Relaxed structures: RbKMgCl4

In RbKMgCl4, every K atom was replaced by Li, Na, Ag or Cs. Each began in the structure of RbKMgCl4, and the atoms and the lattice relaxed within its symmetry.

RbKMgCl4 (I4mm), relaxed in r2SCAN (our DFT code):
{"group": "I4mm", "cell": {"a": 4.966, "c": 15.935}, "sites": [["Cl", "2a", 0, 0, 0.2001], ["Cl", "2a", 0, 0, 0.5148], ["Cl", "4b", 0, 0.5, 0.3546], ["K", "2a", 0, 0, 0.7155], ["Mg", "2a", 0, 0, 0.3567], ["Rb", "2a", 0, 0, 0.9997]]}

RbKMgCl4 (I4mm), relaxed in rSCAN (GPAW):
{"group": "I4mm", "cell": {"a": 4.952, "c": 15.877}, "sites": [["Cl", "2a", 0, 0, 0.1999], ["Cl", "2a", 0, 0, 0.5151], ["Cl", "4b", 0, 0.5, 0.3546], ["K", "2a", 0, 0, 0.7156], ["Mg", "2a", 0, 0, 0.3568], ["Rb", "2a", 0, 0, 0.9996]]}

RbKMgCl4 (I4mm), relaxed in OFR2 (VASP):
{"group": "I4mm", "cell": {"a": 4.902, "c": 15.712}, "sites": [["Cl", "2a", 0, 0, 0.1996], ["Cl", "2a", 0, 0, 0.5155], ["Cl", "4b", 0, 0.5, 0.3545], ["K", "2a", 0, 0, 0.7155], ["Mg", "2a", 0, 0, 0.3569], ["Rb", "2a", 0, 0, 0.9995]]}

RbKMgCl4 (I4mm), relaxed in optB88-vdW (CP2K):
{"group": "I4mm", "cell": {"a": 4.99, "c": 15.941}, "sites": [["Cl", "2a", 0, 0, 0.1989], ["Cl", "2a", 0, 0, 0.5165], ["Cl", "4b", 0, 0.5, 0.3544], ["K", "2a", 0, 0, 0.715], ["Mg", "2a", 0, 0, 0.357], ["Rb", "2a", 0, 0, 0.9999]]}

RbLiMgCl4 (I4mm), unstable to distortion according to a learned potential, relaxed in PBEsol (our DFT code):
{"group": "I4mm", "cell": {"a": 4.741, "c": 16.616}, "sites": [["Cl", "2a", 0, 0, 0.1954], ["Cl", "2a", 0, 0, 0.5472], ["Cl", "4b", 0, 0.5, 0.3653], ["Li", "2a", 0, 0, 0.6808], ["Mg", "2a", 0, 0, 0.337], ["Rb", "2a", 0, 0, 0.0052]]}

RbLiMgCl4 (I4mm), unstable to distortion according to a learned potential, relaxed in rSCAN (GPAW):
{"group": "I4mm", "cell": {"a": 4.745, "c": 16.82}, "sites": [["Cl", "2a", 0, 0, 0.1959], ["Cl", "2a", 0, 0, 0.5484], ["Cl", "4b", 0, 0.5, 0.3645], ["Li", "2a", 0, 0, 0.6816], ["Mg", "2a", 0, 0, 0.3357], ["Rb", "2a", 0, 0, 0.0054]]}

RbNaMgCl4 (I4mm), unstable to distortion according to a learned potential, relaxed in r2SCAN (our DFT code):
{"group": "I4mm", "cell": {"a": 4.941, "c": 15.376}, "sites": [["Cl", "2a", 0, 0, 0.198], ["Cl", "2a", 0, 0, 0.5228], ["Cl", "4b", 0, 0.5, 0.3515], ["Mg", "2a", 0, 0, 0.3577], ["Na", "2a", 0, 0, 0.7159], ["Rb", "2a", 0, 0, 0.9987]]}

RbNaMgCl4 (I4mm), unstable to distortion according to a learned potential, relaxed in PBEsol (our DFT code):
{"group": "I4mm", "cell": {"a": 4.922, "c": 15.216}, "sites": [["Cl", "2a", 0, 0, 0.1976], ["Cl", "2a", 0, 0, 0.5232], ["Cl", "4b", 0, 0.5, 0.3513], ["Mg", "2a", 0, 0, 0.3582], ["Na", "2a", 0, 0, 0.7162], ["Rb", "2a", 0, 0, 0.9982]]}

RbNaMgCl4 (I4mm), unstable to distortion according to a learned potential, relaxed in rSCAN (GPAW):
{"group": "I4mm", "cell": {"a": 4.928, "c": 15.339}, "sites": [["Cl", "2a", 0, 0, 0.1978], ["Cl", "2a", 0, 0, 0.5229], ["Cl", "4b", 0, 0.5, 0.3515], ["Mg", "2a", 0, 0, 0.3577], ["Na", "2a", 0, 0, 0.716], ["Rb", "2a", 0, 0, 0.9986]]}

RbNaMgCl4 (I4mm), unstable to distortion according to a learned potential, relaxed in OFR2 (VASP):
{"group": "I4mm", "cell": {"a": 4.882, "c": 15.189}, "sites": [["Cl", "2a", 0, 0, 0.1976], ["Cl", "2a", 0, 0, 0.5225], ["Cl", "4b", 0, 0.5, 0.3508], ["Mg", "2a", 0, 0, 0.358], ["Na", "2a", 0, 0, 0.7182], ["Rb", "2a", 0, 0, 0.9984]]}

RbNaMgCl4 (I4mm), unstable to distortion according to a learned potential, relaxed in optB88-vdW (CP2K):
{"group": "I4mm", "cell": {"a": 4.972, "c": 15.421}, "sites": [["Cl", "2a", 0, 0, 0.197], ["Cl", "2a", 0, 0, 0.5231], ["Cl", "4b", 0, 0.5, 0.3498], ["Mg", "2a", 0, 0, 0.3586], ["Na", "2a", 0, 0, 0.7194], ["Rb", "2a", 0, 0, 0.9984]]}

RbAgMgCl4 (I4mm), unstable to distortion according to a learned potential, relaxed in PBEsol (our DFT code):
{"group": "I4mm", "cell": {"a": 4.691, "c": 16.746}, "sites": [["Ag", "2a", 0, 0, 0.6949], ["Cl", "2a", 0, 0, 0.1917], ["Cl", "2a", 0, 0, 0.5502], ["Cl", "4b", 0, 0.5, 0.3622], ["Mg", "2a", 0, 0, 0.3297], ["Rb", "2a", 0, 0, 0.0052]]}

RbAgMgCl4 (I4mm), unstable to distortion according to a learned potential, relaxed in rSCAN (GPAW):
{"group": "I4mm", "cell": {"a": 4.738, "c": 16.523}, "sites": [["Ag", "2a", 0, 0, 0.7], ["Cl", "2a", 0, 0, 0.1922], ["Cl", "2a", 0, 0, 0.5488], ["Cl", "4b", 0, 0.5, 0.3593], ["Mg", "2a", 0, 0, 0.3321], ["Rb", "2a", 0, 0, 0.0044]]}

RbAgMgCl4 (I4mm), unstable to distortion according to a learned potential, relaxed in OFR2 (VASP):
{"group": "I4mm", "cell": {"a": 4.677, "c": 16.515}, "sites": [["Ag", "2a", 0, 0, 0.6989], ["Cl", "2a", 0, 0, 0.1913], ["Cl", "2a", 0, 0, 0.5499], ["Cl", "4b", 0, 0.5, 0.3606], ["Mg", "2a", 0, 0, 0.3302], ["Rb", "2a", 0, 0, 0.0047]]}

RbCsMgCl4 (I4mm), relaxed in PBEsol (our DFT code):
{"group": "I4mm", "cell": {"a": 5.014, "c": 16.411}, "sites": [["Cl", "2a", 0, 0, 0.2044], ["Cl", "2a", 0, 0, 0.5077], ["Cl", "4b", 0, 0.5, 0.359], ["Cs", "2a", 0, 0, 0.7121], ["Mg", "2a", 0, 0, 0.3566], ["Rb", "2a", 0, 0, 0.9973]]}

RbCsMgCl4 (I4mm), relaxed in rSCAN (GPAW):
{"group": "I4mm", "cell": {"a": 5.039, "c": 16.59}, "sites": [["Cl", "2a", 0, 0, 0.2052], ["Cl", "2a", 0, 0, 0.5069], ["Cl", "4b", 0, 0.5, 0.3592], ["Cs", "2a", 0, 0, 0.7113], ["Mg", "2a", 0, 0, 0.3568], ["Rb", "2a", 0, 0, 0.9974]]}

RbCsMgCl4 (I4mm), relaxed in OFR2 (VASP):
{"group": "I4mm", "cell": {"a": 4.98, "c": 16.375}, "sites": [["Cl", "2a", 0, 0, 0.2044], ["Cl", "2a", 0, 0, 0.5075], ["Cl", "4b", 0, 0.5, 0.3592], ["Cs", "2a", 0, 0, 0.7115], ["Mg", "2a", 0, 0, 0.3565], ["Rb", "2a", 0, 0, 0.9978]]}

RbCsMgCl4 (I4mm), relaxed in optB88-vdW (CP2K):
{"group": "I4mm", "cell": {"a": 5.073, "c": 16.643}, "sites": [["Cl", "2a", 0, 0, 0.2033], ["Cl", "2a", 0, 0, 0.508], ["Cl", "4b", 0, 0.5, 0.3594], ["Cs", "2a", 0, 0, 0.7108], ["Mg", "2a", 0, 0, 0.3572], ["Rb", "2a", 0, 0, 0.9981]]}

RbAgMgCl4 (I4mm), held on the lattice of RbKMgCl4, relaxed in r2SCAN (our DFT code):
{"group": "I4mm", "cell": {"a": 4.966, "c": 15.935}, "sites": [["Ag", "2a", 0, 0, 0.6989], ["Cl", "2a", 0, 0, 0.1965], ["Cl", "2a", 0, 0, 0.5401], ["Cl", "4b", 0, 0.5, 0.3573], ["Mg", "2a", 0, 0, 0.3443], ["Rb", "2a", 0, 0, 0.0016]]}

RbAgMgCl4 (I4mm), held on the lattice of RbKMgCl4, relaxed in PBEsol (our DFT code):
{"group": "I4mm", "cell": {"a": 4.946, "c": 15.762}, "sites": [["Ag", "2a", 0, 0, 0.6959], ["Cl", "2a", 0, 0, 0.1964], ["Cl", "2a", 0, 0, 0.5398], ["Cl", "4b", 0, 0.5, 0.3585], ["Mg", "2a", 0, 0, 0.3456], ["Rb", "2a", 0, 0, 0.0014]]}

RbAgMgCl4 (I4mm), held on the lattice of RbKMgCl4, relaxed in rSCAN (GPAW):
{"group": "I4mm", "cell": {"a": 4.952, "c": 15.877}, "sites": [["Ag", "2a", 0, 0, 0.6994], ["Cl", "2a", 0, 0, 0.1967], ["Cl", "2a", 0, 0, 0.5391], ["Cl", "4b", 0, 0.5, 0.357], ["Mg", "2a", 0, 0, 0.3453], ["Rb", "2a", 0, 0, 0.0016]]}

RbAgMgCl4 (I4mm), held on the lattice of RbKMgCl4, relaxed in OFR2 (VASP):
{"group": "I4mm", "cell": {"a": 4.902, "c": 15.711}, "sites": [["Ag", "2a", 0, 0, 0.6983], ["Cl", "2a", 0, 0, 0.1965], ["Cl", "2a", 0, 0, 0.5389], ["Cl", "4b", 0, 0.5, 0.3576], ["Mg", "2a", 0, 0, 0.3456], ["Rb", "2a", 0, 0, 0.0016]]}

RbAgMgCl4 (I4mm), held on the lattice of RbKMgCl4, relaxed in optB88-vdW (CP2K):
{"group": "I4mm", "cell": {"a": 4.99, "c": 15.94}, "sites": [["Ag", "2a", 0, 0, 0.6961], ["Cl", "2a", 0, 0, 0.1979], ["Cl", "2a", 0, 0, 0.5332], ["Cl", "4b", 0, 0.5, 0.3583], ["Mg", "2a", 0, 0, 0.3508], ["Rb", "2a", 0, 0, 0.0015]]}
